Relaxed structures: Co9S8

In Co9S8, one S atom in 16 (4-fold site) was replaced by P or I. All runs used one cell of 34 atoms, in which the atoms and the lattice relaxed.

Co9S8 (I4/mmm), relaxed in PBE (Quantum ESPRESSO):
{"group": "I4/mmm", "cell": {"a": 6.921, "c": 9.788}, "sites": [["Co", "2b", 0, 0, 0.5], ["Co", "16n", 0, 0.2529, 0.1264], ["S", "4d", 0, 0.5, 0.25], ["S", "4e", 0, 0, 0.2615], ["S", "8h", 0.2384, 0.2384, 0.5]]}

P substituting for S (4-fold site) in Co9S8 (I4/mmm), 1 in 16, relaxed in PBE (Quantum ESPRESSO):
{"group": "P-4m2", "cell": {"a": 6.922, "c": 9.789}, "sites": [["Co", "2g", 0, 0.5, 0.7491], ["Co", "4j", 0, 0.2461, 0.1238], ["Co", "4j", 0, 0.2474, 0.3763], ["Co", "4k", 0.2505, 0.5, 0.1248], ["Co", "4k", 0.2526, 0.5, 0.377], ["P", "1b", 0.5, 0.5, 0], ["S", "1a", 0, 0, 0], ["S", "1c", 0.5, 0.5, 0.5], ["S", "1d", 0, 0, 0.5], ["S", "2g", 0, 0.5, 0.5119], ["S", "2g", 0, 0.5, 0.9883], ["S", "8l", 0.2385, 0.2621, 0.75]]}

I substituting for S (4-fold site) in Co9S8 (I4/mmm), 1 in 16, relaxed in PBE (Quantum ESPRESSO):
{"group": "P-4m2", "cell": {"a": 7.003, "c": 9.921}, "sites": [["Co", "2g", 0, 0.5, 0.7482], ["Co", "4j", 0, 0.2381, 0.1272], ["Co", "4j", 0, 0.2478, 0.3801], ["Co", "4k", 0.2279, 0.5, 0.1398], ["Co", "4k", 0.251, 0.5, 0.383], ["I", "1b", 0.5, 0.5, 0], ["S", "1a", 0, 0, 0], ["S", "1c", 0.5, 0.5, 0.5], ["S", "1d", 0, 0, 0.5], ["S", "2g", 0, 0.5, 0.514], ["S", "2g", 0, 0.5, 0.9939], ["S", "8l", 0.2376, 0.2577, 0.744]]}
